Computed properties of LiBaScP2 (I-4m2)

The starting structure is a calculated one from the Alexandria database (agm005022256).

r2SCAN: meta-GGA DFT (VASP), gave the structure
HSE06: hybrid DFT (VASP), relaxed for itself

Computing times, on virtual CPUs of a shared Intel Xeon server
Method | k-points | One run
r2SCAN (VASP) | 7×7×7 | not given
MS2 (GPAW) | 7×7×7 | 4.5 min on 2 CPUs
TASK (VASP) | 7×7×7 | not given
HSE06 (VASP) | 4×4×4 | not given
r2SCAN0 (VASP) | 4×4×4 | not given
One run is the wall time to compute the 5-atom cell from scratch, at fixed geometry with those k-points, plus any analysis of its bands, orbitals and charges, which differs between methods. Semilocal runs correct the energies, forces and stresses of HSE06 (VASP) and r2SCAN0 (VASP) for a coarse k-mesh, and a single run's time leaves them out.

The formation energy's elemental references include orthorhombic P. A mobility here is the drift mobility that phonons alone allow, with no impurities, defects or alloy disorder; a Hall mobility can be 0.6 to 2 times that. It is from the Boltzmann equation at the r2SCAN geometry, with bands fitted to a separate HSE06 run and spin–orbit coupling added. The phonons and couplings are PBEsol's, as the program for them takes no meta-GGA. The phonons are adjusted to match the speeds of sound and zone-centre vibrations of r2SCAN (VASP), and PBEsol's permittivity is lowered by a rule tuned to measured ones. In tests with r2SCAN the mobility was 0.7 to 1.2 times the highest measured one for the purest crystals (Si, Ge, GaAs and InP). Across 33 crystals this ratio was typically 1.3, as it was with PBEsol, and between 0.8 and 5 in four cases out of five. A change of under about 10% can be numerical. The HSE06 k-mesh is coarse, which can put its gap about 0.05 eV off.

Band gap (eV): r2SCAN gives 1.09, HSE06 gives 1.39
Formation energy (eV/atom): r2SCAN gives −1.309, HSE06 gives −1.255
Volume per atom (Å³): r2SCAN gives 23.69, HSE06 gives 23.49
Electron mobility at 300 K (mean over directions), in cm²/(V s): r2SCAN gives 68.7

In r2SCAN the gap is indirect; the valence edge is mainly P p and Sc d; the conduction edge is mainly Sc d. r2SCAN0 typically makes a semiconductor's gap 0.7 eV too wide. The hybrid r2SCAN0 in the program VASP disagrees on the band gap, giving 2.24 eV. Local-orbital LDA in the program SIESTA disagrees on the band gap, giving 0.55 eV.

At 0 K, r2SCAN finds no imaginary vibration at the zone centre.

{"space_group": "I-4m2 (No. 119)", "abc_angstrom": [4.216, 4.216, 13.329], "angles": [90, 90, 90], "sites": [["Li", "2a", 0, 0, 0], ["P", "4f", 0.5, 0, 0.1081], ["Sc", "2b", 0, 0, 0.5], ["Ba", "2c", 0, 0.5, 0.25]]}